Relaxed structures: AlAs

One point defect at a time was put into strained AlAs: Al vacancy; As vacancy; Cu interstitial. The perfect cell has 32 atoms. Its lattice was held, and the atoms relaxed.

AlAs (I-4m2), under +1.5% of biaxial strain in the (001) plane, relaxed in PBE (VASP):
{"group": "I-4m2", "cell": {"a": 4.114, "c": 5.651}, "sites": [["Al", "2a", 0, 0, 0], ["As", "2c", 0, 0.5, 0.25]]}

A neutral Al vacancy in AlAs (I-4m2), under +1.5% of biaxial strain in the (001) plane, 32-atom cell, spin-polarized, relaxed in PBE (VASP):
{"group": "I-42m", "cell": {"a": 11.636, "c": 11.302}, "sites": [["Al", "2b", 0, 0, 0.5], ["Al", "4c", 0, 0.5, 0], ["Al", "8i", 0.2496, 0.2496, 0.0009], ["Al", "16j", 0.0004, 0.2479, 0.2469], ["As", "8i", 0.1231, 0.1231, 0.1201], ["As", "8i", 0.1245, 0.1245, 0.6263], ["As", "16j", 0.1251, 0.374, 0.3745]]}

A neutral As vacancy in AlAs (I-4m2), under +1.5% of biaxial strain in the (001) plane, 32-atom cell, spin-polarized, relaxed in PBE (VASP):
{"group": "I-42m", "cell": {"a": 11.636, "c": 11.302}, "sites": [["Al", "8i", 0.1181, 0.1181, 0.8925], ["Al", "8i", 0.1245, 0.1245, 0.3722], ["Al", "16j", 0.1246, 0.3727, 0.627], ["As", "2b", 0, 0, 0.5], ["As", "4c", 0, 0.5, 0], ["As", "8i", 0.2489, 0.2489, 0.5009], ["As", "16j", 0.0005, 0.246, 0.7561]]}

A neutral Cu interstitial in AlAs (I-4m2), under +1.5% of biaxial strain in the (001) plane, 32-atom cell, relaxed in PBE (VASP):
{"group": "I-42m", "cell": {"a": 11.636, "c": 11.302}, "sites": [["Al", "4d", 0, 0.5, 0.25], ["Al", "4e", 0, 0, 0.2507], ["Al", "8f", 0, 0.2514, 0], ["Al", "8g", 0, 0.2497, 0.5], ["Al", "8i", 0.2458, 0.2458, 0.2463], ["As", "8i", 0.1242, 0.1242, 0.3752], ["As", "8i", 0.1277, 0.1277, 0.8726], ["As", "16j", 0.1244, 0.3752, 0.6246], ["Cu", "2a", 0, 0, 0]]}
